Relaxed structures: W2Mo

In W2Mo, every Mo atom was replaced by Ti, Nb or Ta. Each began in the structure of W2Mo, and the atoms and the lattice relaxed within its symmetry.

W2Mo (Cmcm), relaxed in HISS:
{"group": "Cmcm", "cell": {"a": 3.143, "b": 13.353, "c": 4.459}, "sites": [["Mo", "4c", 0, 0.4168, 0.75], ["W", "4c", 0, 0.0829, 0.75], ["W", "4c", 0, 0.2496, 0.25]]}

W2Ta (Cmcm), relaxed in HISS:
{"group": "Cmcm", "cell": {"a": 3.19, "b": 13.614, "c": 4.522}, "sites": [["Ta", "4c", 0, 0.4175, 0.75], ["W", "4c", 0, 0.0873, 0.75], ["W", "4c", 0, 0.2537, 0.25]]}

W2Ta (Cmcm), held on the lattice of W2Mo, relaxed in r2SCAN:
{"group": "Cmcm", "cell": {"a": 3.162, "b": 13.414, "c": 4.473}, "sites": [["Ta", "4c", 0, 0.4171, 0.75], ["W", "4c", 0, 0.0862, 0.75], ["W", "4c", 0, 0.2527, 0.25]]}

W2Ta (Cmcm), held on the lattice of W2Mo, relaxed in PBEsol:
{"group": "Cmcm", "cell": {"a": 3.146, "b": 13.349, "c": 4.448}, "sites": [["Ta", "4c", 0, 0.4169, 0.75], ["W", "4c", 0, 0.0859, 0.75], ["W", "4c", 0, 0.2524, 0.25]]}
